Relaxed structures: Sr2SiO4

In Sr2SiO4, one Si atom in 6 was replaced by Ga or Sn. All runs used one cell of 42 atoms, in which the atoms and the lattice relaxed.

Sr2SiO4 (Fddd), relaxed in r2SCAN+rVV10:
{"group": "Fddd", "origin": 2, "cell": {"a": 6.381, "b": 10.132, "c": 12.925}, "sites": [["O", "32h", 0.0262, 0.2758, 0.9424], ["Si", "8b", 0.125, 0.125, 0.625], ["Sr", "16f", 0.125, 0.3096, 0.125]]}

Ga substituting for Si in Sr2SiO4 (Fddd), 1 in 6, spin-polarized, relaxed in r2SCAN:
{"group": "F222", "cell": {"a": 10.25, "b": 12.963, "c": 19.403}, "sites": [["Ga", "4c", 0.25, 0.25, 0.25], ["O", "16k", 0.0984, 0.0666, 0.7835], ["O", "16k", 0.0986, 0.0669, 0.4504], ["O", "16k", 0.0988, 0.0664, 0.1164], ["O", "16k", 0.1366, 0.1798, 0.3069], ["O", "16k", 0.152, 0.1826, 0.9669], ["O", "16k", 0.1528, 0.1827, 0.6329], ["Si", "4b", 0, 0, 0.5], ["Si", "8g", 0, 0, 0.1663], ["Si", "8h", 0.25, 0.25, 0.5829], ["Sr", "8e", 0.1866, 0, 0], ["Sr", "8j", 0.066, 0.25, 0.75], ["Sr", "16k", 0.0627, 0.2498, 0.4175], ["Sr", "16k", 0.1844, 0.0001, 0.666]]}

Ga substituting for Si in Sr2SiO4 (Fddd), 1 in 6, spin-polarized, relaxed in PBEsol:
{"group": "F222", "cell": {"a": 10.222, "b": 12.874, "c": 19.329}, "sites": [["Ga", "4c", 0.25, 0.25, 0.25], ["O", "16k", 0.0997, 0.0669, 0.1157], ["O", "16k", 0.1, 0.0671, 0.45], ["O", "16k", 0.1002, 0.0667, 0.7833], ["O", "16k", 0.1344, 0.1795, 0.3069], ["O", "16k", 0.1508, 0.1825, 0.9676], ["O", "16k", 0.1518, 0.1821, 0.633], ["Si", "4b", 0, 0, 0.5], ["Si", "8g", 0, 0, 0.1663], ["Si", "8h", 0.25, 0.25, 0.5827], ["Sr", "8e", 0.1869, 0, 0], ["Sr", "8j", 0.0651, 0.25, 0.75], ["Sr", "16k", 0.0621, 0.2496, 0.4171], ["Sr", "16k", 0.1849, 0.0005, 0.3336]]}

Ga substituting for Si in Sr2SiO4 (Fddd), 1 in 6, spin-polarized, relaxed in r2SCAN+rVV10:
{"group": "F222", "cell": {"a": 10.188, "b": 12.929, "c": 19.333}, "sites": [["Ga", "4c", 0.25, 0.25, 0.25], ["O", "16k", 0.0989, 0.0669, 0.7833], ["O", "16k", 0.0991, 0.0671, 0.4503], ["O", "16k", 0.0993, 0.0667, 0.1163], ["O", "16k", 0.1362, 0.1795, 0.307], ["O", "16k", 0.1516, 0.1823, 0.967], ["O", "16k", 0.1522, 0.1826, 0.633], ["Si", "4b", 0, 0, 0.5], ["Si", "8g", 0, 0, 0.1664], ["Si", "8h", 0.25, 0.25, 0.5829], ["Sr", "8e", 0.1859, 0, 0], ["Sr", "8j", 0.067, 0.25, 0.75], ["Sr", "16k", 0.0634, 0.2499, 0.4176], ["Sr", "16k", 0.1837, 0.0003, 0.6659]]}

Ga substituting for Si in Sr2SiO4 (Fddd), 1 in 6, spin-polarized, relaxed in HSE06:
{"group": "F222", "cell": {"a": 10.275, "b": 12.94, "c": 19.445}, "sites": [["Ga", "4c", 0.25, 0.25, 0.25], ["O", "16k", 0.0984, 0.0667, 0.7829], ["O", "16k", 0.0984, 0.0668, 0.1172], ["O", "16k", 0.0985, 0.0669, 0.4505], ["O", "16k", 0.1386, 0.1804, 0.3074], ["O", "16k", 0.1522, 0.1834, 0.633], ["O", "16k", 0.1526, 0.1823, 0.9666], ["Si", "4b", 0, 0, 0.5], ["Si", "8g", 0, 0, 0.1671], ["Si", "8h", 0.25, 0.25, 0.5831], ["Sr", "8e", 0.1881, 0, 0], ["Sr", "8j", 0.0657, 0.25, 0.75], ["Sr", "16k", 0.0608, 0.2498, 0.0817], ["Sr", "16k", 0.1867, 0.0021, 0.6653]]}

Sn substituting for Si in Sr2SiO4 (Fddd), 1 in 6, relaxed in r2SCAN:
{"group": "F222", "cell": {"a": 10.316, "b": 12.977, "c": 19.466}, "sites": [["O", "16k", 0.0977, 0.068, 0.1177], ["O", "16k", 0.0984, 0.0669, 0.4506], ["O", "16k", 0.1, 0.0661, 0.7832], ["O", "16k", 0.1275, 0.1759, 0.3079], ["O", "16k", 0.1529, 0.1823, 0.9675], ["O", "16k", 0.1531, 0.1835, 0.6322], ["Si", "4b", 0, 0, 0.5], ["Si", "8g", 0, 0, 0.1674], ["Si", "8h", 0.25, 0.25, 0.5821], ["Sn", "4c", 0.25, 0.25, 0.25], ["Sr", "8e", 0.1876, 0, 0], ["Sr", "8j", 0.0736, 0.25, 0.75], ["Sr", "16k", 0.0593, 0.2496, 0.4187], ["Sr", "16k", 0.1848, 0.0036, 0.6649]]}

Sn substituting for Si in Sr2SiO4 (Fddd), 1 in 6, relaxed in PBEsol:
{"group": "F222", "cell": {"a": 10.279, "b": 12.893, "c": 19.403}, "sites": [["O", "16k", 0.099, 0.0684, 0.1173], ["O", "16k", 0.0996, 0.0673, 0.4502], ["O", "16k", 0.1012, 0.0664, 0.7828], ["O", "16k", 0.1261, 0.1756, 0.3081], ["O", "16k", 0.1516, 0.1819, 0.9679], ["O", "16k", 0.152, 0.1831, 0.6326], ["Si", "4b", 0, 0, 0.5], ["Si", "8g", 0, 0, 0.1674], ["Si", "8h", 0.25, 0.25, 0.582], ["Sn", "4c", 0.25, 0.25, 0.25], ["Sr", "8e", 0.1883, 0, 0], ["Sr", "8j", 0.0731, 0.25, 0.75], ["Sr", "16k", 0.0587, 0.2496, 0.4186], ["Sr", "16k", 0.1856, 0.0035, 0.665]]}

Sn substituting for Si in Sr2SiO4 (Fddd), 1 in 6, relaxed in r2SCAN+rVV10:
{"group": "F222", "cell": {"a": 10.257, "b": 12.943, "c": 19.391}, "sites": [["O", "16k", 0.0982, 0.0683, 0.1176], ["O", "16k", 0.0988, 0.0671, 0.4505], ["O", "16k", 0.1005, 0.0662, 0.7831], ["O", "16k", 0.1269, 0.1755, 0.3078], ["O", "16k", 0.1525, 0.182, 0.9676], ["O", "16k", 0.1526, 0.1834, 0.6323], ["Si", "4b", 0, 0, 0.5], ["Si", "8g", 0, 0, 0.1674], ["Si", "8h", 0.25, 0.25, 0.5821], ["Sn", "4c", 0.25, 0.25, 0.25], ["Sr", "8e", 0.1867, 0, 0], ["Sr", "8j", 0.0745, 0.25, 0.75], ["Sr", "16k", 0.0601, 0.2496, 0.4187], ["Sr", "16k", 0.1841, 0.0037, 0.6649]]}

Sn substituting for Si in Sr2SiO4 (Fddd), 1 in 6, relaxed in HSE06:
{"group": "F222", "cell": {"a": 10.344, "b": 12.951, "c": 19.49}, "sites": [["O", "16k", 0.0975, 0.068, 0.1179], ["O", "16k", 0.0982, 0.0668, 0.4507], ["O", "16k", 0.0997, 0.066, 0.7833], ["O", "16k", 0.1286, 0.1762, 0.3078], ["O", "16k", 0.1529, 0.1824, 0.9674], ["O", "16k", 0.1535, 0.1835, 0.6321], ["Si", "4b", 0, 0, 0.5], ["Si", "8g", 0, 0, 0.1674], ["Si", "8h", 0.25, 0.25, 0.582], ["Sn", "4c", 0.25, 0.25, 0.25], ["Sr", "8e", 0.1887, 0, 0], ["Sr", "8j", 0.0722, 0.25, 0.75], ["Sr", "16k", 0.0583, 0.2494, 0.4185], ["Sr", "16k", 0.1858, 0.0036, 0.6649]]}
